Relaxed structures: SiC

In SiC, one Si atom in 24 (site 1 of 3) was replaced by Al or Bi. All runs used one cell of 48 atoms, in which the atoms and the lattice relaxed.

Al substituting for Si (site 1 of 3) in SiC (P63mc), 1 in 24, relaxed in PBE (VASP):
{"group": "P3m1", "cell": {"a": 6.197, "c": 15.252}, "sites": [["Al", "1a", 0, 0, 0.8308], ["C", "1a", 0, 0, 0.0417], ["C", "1a", 0, 0, 0.7017], ["C", "1b", "1/3", "2/3", 0.3735], ["C", "1b", "1/3", "2/3", 0.8752], ["C", "1c", "2/3", "1/3", 0.2085], ["C", "1c", "2/3", "1/3", 0.5415], ["C", "3d", 0.0004, 0.5002, 0.7078], ["C", "3d", 0.0009, 0.5005, 0.0431], ["C", "3d", 0.1665, 0.3329, 0.2085], ["C", "3d", 0.1676, 0.3352, 0.5403], ["C", "3d", 0.3335, 0.1667, 0.3744], ["C", "3d", 0.3467, 0.1733, 0.8773], ["Si", "1a", 0, 0, 0.1667], ["Si", "1b", "1/3", "2/3", 0.0005], ["Si", "1b", "1/3", "2/3", 0.4982], ["Si", "1c", "2/3", "1/3", 0.3332], ["Si", "1c", "2/3", "1/3", 0.6663], ["Si", "3d", 0.0003, 0.5002, 0.1673], ["Si", "3d", 0.1661, 0.3322, 0.665], ["Si", "3d", 0.1665, 0.3331, 0.3331], ["Si", "3d", 0.3333, 0.1666, 0.4995], ["Si", "3d", 0.3357, 0.1679, 0.0001], ["Si", "3d", 0.5004, 0.0007, 0.8326]]}

Bi substituting for Si (site 1 of 3) in SiC (P63mc), 1 in 24, relaxed in PBE (VASP):
{"group": "P3m1", "cell": {"a": 6.245, "c": 15.332}, "sites": [["Bi", "1a", 0, 0, 0.8295], ["C", "1a", 0, 0, 0.0411], ["C", "1a", 0, 0, 0.6868], ["C", "1b", "1/3", "2/3", 0.3716], ["C", "1b", "1/3", "2/3", 0.8764], ["C", "1c", "2/3", "1/3", 0.209], ["C", "1c", "2/3", "1/3", 0.5411], ["C", "3d", 0.0019, 0.501, 0.0452], ["C", "3d", 0.166, 0.332, 0.2088], ["C", "3d", 0.1688, 0.3376, 0.5378], ["C", "3d", 0.3336, 0.1668, 0.374], ["C", "3d", 0.3701, 0.1851, 0.8818], ["C", "3d", 0.5001, 0.0002, 0.708], ["Si", "1a", 0, 0, 0.1671], ["Si", "1b", "1/3", "2/3", 0.003], ["Si", "1b", "1/3", "2/3", 0.495], ["Si", "1c", "2/3", "1/3", 0.333], ["Si", "1c", "2/3", "1/3", 0.6656], ["Si", "3d", 0.0003, 0.5001, 0.8336], ["Si", "3d", 0.0007, 0.5003, 0.1691], ["Si", "3d", 0.1663, 0.3325, 0.3327], ["Si", "3d", 0.1706, 0.3411, 0.6607], ["Si", "3d", 0.334, 0.167, 0.4984], ["Si", "3d", 0.3396, 0.1698, 0.0052]]}
